Relaxed structures: K5AuO2Te

One point defect at a time was put into K5AuO2Te: K vacancy (10-fold site); Te vacancy; Te-on-Au antisite. The perfect cell has 36 atoms. Its lattice was held, and the atoms relaxed.

K5AuO2Te (P4/mmm), relaxed in r2SCAN+D3(BJ):
{"group": "P4/mmm", "cell": {"a": 5.333, "c": 9.183}, "sites": [["Au", "1b", 0, 0, 0.5], ["K", "1a", 0, 0, 0], ["K", "4i", 0, 0.5, 0.2608], ["O", "2g", 0, 0, 0.2823], ["Te", "1c", 0.5, 0.5, 0]]}

A neutral K vacancy (10-fold site) in K5AuO2Te (P4/mmm), 36-atom cell, spin-polarized, relaxed in r2SCAN:
{"group": "I4/mmm", "cell": {"a": 10.761, "c": 18.468}, "sites": [["Au", "4d", 0, 0.5, 0.25], ["Au", "4e", 0, 0, 0.253], ["K", "2b", 0, 0, 0.5], ["K", "4c", 0, 0.5, 0], ["K", "16n", 0, 0.2414, 0.1197], ["K", "16n", 0, 0.2508, 0.3686], ["O", "4e", 0, 0, 0.1471], ["O", "4e", 0, 0, 0.36], ["O", "8g", 0, 0.5, 0.1423], ["Te", "8h", 0.2423, 0.2423, 0.5]]}

A neutral K vacancy (10-fold site) in K5AuO2Te (P4/mmm), 36-atom cell, spin-polarized, relaxed in PBEsol:
{"group": "I4/mmm", "cell": {"a": 10.696, "c": 18.318}, "sites": [["Au", "4d", 0, 0.5, 0.25], ["Au", "4e", 0, 0, 0.2529], ["K", "2b", 0, 0, 0.5], ["K", "4c", 0, 0.5, 0], ["K", "16n", 0, 0.2411, 0.119], ["K", "16n", 0, 0.2507, 0.3688], ["O", "4e", 0, 0, 0.1464], ["O", "4e", 0, 0, 0.3602], ["O", "8g", 0, 0.5, 0.142], ["Te", "8h", 0.2419, 0.2419, 0.5]]}

A neutral K vacancy (10-fold site) in K5AuO2Te (P4/mmm), 36-atom cell, spin-polarized, relaxed in r2SCAN+D3(BJ):
{"group": "I4/mmm", "cell": {"a": 10.666, "c": 18.366}, "sites": [["Au", "4d", 0, 0.5, 0.25], ["Au", "4e", 0, 0, 0.2524], ["K", "2b", 0, 0, 0.5], ["K", "4c", 0, 0.5, 0], ["K", "16n", 0, 0.2419, 0.1195], ["K", "16n", 0, 0.2506, 0.3683], ["O", "4e", 0, 0, 0.146], ["O", "4e", 0, 0, 0.3598], ["O", "8g", 0, 0.5, 0.1419], ["Te", "8h", 0.2421, 0.2421, 0.5]]}

A neutral Te vacancy in K5AuO2Te (P4/mmm), 36-atom cell, relaxed in r2SCAN:
{"group": "I4/mmm", "cell": {"a": 10.761, "c": 18.468}, "sites": [["Au", "8f", 0.25, 0.25, 0.25], ["K", "8h", 0.2431, 0.2431, 0], ["K", "16n", 0, 0.2488, 0.1327], ["K", "16n", 0, 0.2519, 0.3669], ["O", "16m", 0.2498, 0.2498, 0.3587], ["Te", "2a", 0, 0, 0], ["Te", "4c", 0, 0.5, 0]]}

A neutral Te vacancy in K5AuO2Te (P4/mmm), 36-atom cell, relaxed in PBEsol:
{"group": "I4/mmm", "cell": {"a": 10.696, "c": 18.318}, "sites": [["Au", "8f", 0.25, 0.25, 0.25], ["K", "8h", 0.2426, 0.2426, 0], ["K", "16n", 0, 0.2487, 0.1326], ["K", "16n", 0, 0.2523, 0.3669], ["O", "16m", 0.2497, 0.2497, 0.3591], ["Te", "2a", 0, 0, 0], ["Te", "4c", 0, 0.5, 0]]}

A neutral Te vacancy in K5AuO2Te (P4/mmm), 36-atom cell, relaxed in r2SCAN+D3(BJ):
{"group": "I4/mmm", "cell": {"a": 10.666, "c": 18.366}, "sites": [["Au", "8f", 0.25, 0.25, 0.25], ["K", "8h", 0.2432, 0.2432, 0.5], ["K", "16n", 0, 0.2488, 0.3672], ["K", "16n", 0, 0.2512, 0.1327], ["O", "16m", 0.2496, 0.2496, 0.1409], ["Te", "2b", 0, 0, 0.5], ["Te", "4c", 0, 0.5, 0]]}

A neutral Te-on-Au antisite in K5AuO2Te (P4/mmm), 36-atom cell, spin-polarized, relaxed in r2SCAN:
{"group": "I4/mmm", "cell": {"a": 10.761, "c": 18.468}, "sites": [["Au", "2b", 0, 0, 0.5], ["Au", "4c", 0, 0.5, 0], ["K", "4d", 0, 0.5, 0.25], ["K", "4e", 0, 0, 0.2539], ["K", "16n", 0, 0.2505, 0.3812], ["K", "16n", 0, 0.2523, 0.1209], ["O", "4e", 0, 0, 0.1144], ["O", "4e", 0, 0, 0.392], ["O", "8g", 0, 0.5, 0.1085], ["Te", "2a", 0, 0, 0], ["Te", "8f", 0.25, 0.25, 0.25]]}

A neutral Te-on-Au antisite in K5AuO2Te (P4/mmm), 36-atom cell, spin-polarized, relaxed in PBEsol:
{"group": "I4/mmm", "cell": {"a": 10.696, "c": 18.318}, "sites": [["Au", "2b", 0, 0, 0.5], ["Au", "4c", 0, 0.5, 0], ["K", "4d", 0, 0.5, 0.25], ["K", "4e", 0, 0, 0.2539], ["K", "16n", 0, 0.2509, 0.3805], ["K", "16n", 0, 0.251, 0.1208], ["O", "4e", 0, 0, 0.116], ["O", "4e", 0, 0, 0.3919], ["O", "8g", 0, 0.5, 0.1087], ["Te", "2a", 0, 0, 0], ["Te", "8f", 0.25, 0.25, 0.25]]}

A neutral Te-on-Au antisite in K5AuO2Te (P4/mmm), 36-atom cell, spin-polarized, relaxed in r2SCAN+D3(BJ):
{"group": "I4/mmm", "cell": {"a": 10.666, "c": 18.366}, "sites": [["Au", "2b", 0, 0, 0.5], ["Au", "4c", 0, 0.5, 0], ["K", "4d", 0, 0.5, 0.25], ["K", "4e", 0, 0, 0.2539], ["K", "16n", 0, 0.2504, 0.3812], ["K", "16n", 0, 0.2523, 0.121], ["O", "4e", 0, 0, 0.1146], ["O", "4e", 0, 0, 0.3916], ["O", "8g", 0, 0.5, 0.1089], ["Te", "2a", 0, 0, 0], ["Te", "8f", 0.25, 0.25, 0.25]]}
